Hexagonal Pd6AlBBi from first principles

The starting structure is that of Ni6BSi2 (P-62m), with Ni replaced by Pd and Si replaced by equal parts of Al and Bi in one ordered arrangement.

Method
VASP relaxed the cell in r2SCAN, with PBE PAW potentials (B, Al, Pd, Bi_d), a 520 eV cutoff, Gaussian smearing of 0.1 eV. A copy was also relaxed with PBEsol (VASP) and the machine-learned potential PET-OMat-S.

Computing times, on virtual CPUs of a shared AMD EPYC server
Method | k-points | One run
r2SCAN (VASP) | 5×5×10 | not given
r2SCAN (GPAW) | 5×5×10 | 5.4 min on 6 CPUs
PBEsol (VASP) | 5×5×10 | not given
revTPSS (VASP) | 5×5×10 | not given
PET-OMat-S | n/a | under 1 s on 1 CPU
One run is the wall time to compute the 9-atom cell from scratch, at fixed geometry with those k-points, plus any analysis of its bands, orbitals and charges, which differs between methods.

The density of states is a broadened average over interpolated bands, and can be 20% or more from the value at the Fermi level itself. The k-mesh alone can make changes of about 3% in the density of states, so its trend here is hardly resolved.

Structure
The crystal is hexagonal, P-6 (No. 174), with a = 7.065 Å, c = 3.131 Å. Its sites are B 1b (0, 0, 1/2); Al 1e (2/3, 1/3, 0); Pd 3j (0.0012, 0.2275, 0), 3k (0.6211, 0.0382, 1/2); Bi 1c (1/3, 2/3, 0).

Properties
Property | r2SCAN | PBEsol | PET-OMat-S
Formation energy (eV/atom) | −0.393 | −0.412 | −0.382
Volume per atom (Å³) | 15.04 | 14.67 | 15.35
Bulk modulus (GPa) | n/a | n/a | 135
Density of states at E_F (states/eV per atom) | 0.29 | 0.31 | n/a

It has no band gap in r2SCAN, and the states at the Fermi level are mainly Pd d.

Stability
At 0 K, PET-OMat-S finds no imaginary vibration in a supercell of 36 atoms.